Computed properties of Sr2BaCaC8 (P2/m)

Sr2BaCaC8 was modelled from SrCaC4 (C2/m; itself made from CaC2 by substitution) by replacing 50% of the Ca by Ba in an ordered pattern.

How was it computed?
The geometry is from PBE (our DFT code, 420 eV cutoff) under symmetry constraints. Single-point runs followed with the hybrid HSE06 (VASP). Values from the machine-learned potential MACE-MPA-0 follow a separate relaxation.

Computing times, on virtual CPUs of a shared Intel Xeon (Granite Rapids) server
Method | k-points | One run
PBE (our DFT code) | 6×4×3 | 38 s on 1 CPU
r2SCAN (GPAW) | 6×4×3 | not given
HSE06 (VASP) | 3×2×2 | not given
MACE-MPA-0 | n/a | under 1 s on 1 CPU
One run is the wall time to compute the 12-atom cell from scratch, at fixed geometry with those k-points, plus any analysis of its bands, orbitals and charges, which differs between methods.

A machine-learned potential finds that this structure, once disturbed, distorts and gains at least 8 meV per atom. The HSE06 k-mesh misses a band edge, which was reached by a step of 0.36 eV along the PBE bands. The formation energy's elemental references include diamond-cubic C.

Where are the atoms?
The crystal is monoclinic (P2/m). Its primitive cell in extended XYZ format, in Å:
12
Lattice="0 4.1417 0 -3.4961 0 6.5269 4.9718 0 7.0482" pbc="T T T"
C 0.046 0 5.076
C 0.933 2.071 11.609
C -1.205 0 4.94
C 3.252 2.071 5.536
C 2.681 0 8.635
C -1.776 2.071 8.039
C 1.429 0 8.499
C 0.543 2.071 1.966
Ba 2.486 0 3.524
Ca -1.748 2.071 3.263
Sr 0 0 0
Sr 0.738 2.071 6.788

Ca has 6 C at 2.63 to 2.72 Å.

What is known of its stability?
At 0 K, PBE finds it unstable against strain.

What does the calculation predict?
Property | Method and value
Band gap (eV) | PBE gives 1.84, HSE06 gives 3.12
Formation energy (eV/atom) | PBE gives −0.044, MACE-MPA-0 gives −0.027
Volume per atom (Å³) | PBE gives 19.70, MACE-MPA-0 gives 19.54
Harmonic-mean electron mass (m_e) | PBE gives 0.544
Harmonic-mean hole mass (m_e) | PBE gives 1.21
Long-wavelength refractive index | PBE gives 1.91

In PBE the gap is indirect.